Relaxed structures: Mg2ZnO3

Shear strain was applied to Mg2ZnO3 between [001] and [110]. The strain is the decrease of the right angle between them, in hundredths of a radian. Indices refer to the conventional cell of the ordered crystal (I4/mmm). On the cubic axes of the simpler crystal in which Mg and Zn aren't told apart, [001] is of the type <100> and [110] is of the type <100>. Only the atoms relaxed in the strained cells.

Mg2ZnO3 (I4/mmm), +1.5% shear strain between [001] and [110], relaxed in PBEsol (VASP):
{"group": "C2/m", "cell": {"a": 4.237, "b": 4.237, "c": 6.653, "beta": 107.71}, "sites": [["Mg", "4i", 0.1661, 0.5, 0.331], ["O", "2b", 0, 0.5, 0], ["O", "4i", 0.1687, 0, 0.3364], ["Zn", "2a", 0, 0, 0]]}

Mg2ZnO3 (I4/mmm), +1.5% shear strain between [001] and [110], relaxed in LDA (CP2K):
{"group": "C2/m", "cell": {"a": 4.213, "b": 4.213, "c": 6.629, "beta": 107.67}, "sites": [["Mg", "4i", 0.1657, 0.5, 0.3305], ["O", "2b", 0, 0.5, 0], ["O", "4i", 0.1684, 0, 0.3359], ["Zn", "2a", 0, 0, 0]]}

Mg2ZnO3 (I4/mmm), +3% shear strain between [001] and [110], relaxed in PBEsol (VASP):
{"group": "C2/m", "cell": {"a": 4.238, "b": 4.237, "c": 6.623, "beta": 106.93}, "sites": [["Mg", "4i", 0.1666, 0.5, 0.331], ["O", "2b", 0, 0.5, 0], ["O", "4i", 0.1691, 0, 0.3364], ["Zn", "2a", 0, 0, 0]]}

Mg2ZnO3 (I4/mmm), +3% shear strain between [001] and [110], relaxed in LDA (CP2K):
{"group": "C2/m", "cell": {"a": 4.213, "b": 4.213, "c": 6.599, "beta": 106.89}, "sites": [["Mg", "4i", 0.1662, 0.5, 0.3305], ["O", "2b", 0, 0.5, 0], ["O", "4i", 0.1689, 0, 0.3359], ["Zn", "2a", 0, 0, 0]]}

Mg2ZnO3 (I4/mmm), +4.5% shear strain between [001] and [110], relaxed in PBEsol (VASP):
{"group": "C2/m", "cell": {"a": 4.238, "b": 4.237, "c": 6.593, "beta": 106.15}, "sites": [["Mg", "4i", 0.1672, 0.5, 0.331], ["O", "2b", 0, 0.5, 0], ["O", "4i", 0.1696, 0, 0.3364], ["Zn", "2a", 0, 0, 0]]}

Mg2ZnO3 (I4/mmm), +4.5% shear strain between [001] and [110], relaxed in LDA (CP2K):
{"group": "C2/m", "cell": {"a": 4.214, "b": 4.213, "c": 6.57, "beta": 106.11}, "sites": [["Mg", "4i", 0.1669, 0.5, 0.3306], ["O", "2b", 0, 0.5, 0], ["O", "4i", 0.1694, 0, 0.3359], ["Zn", "2a", 0, 0, 0]]}
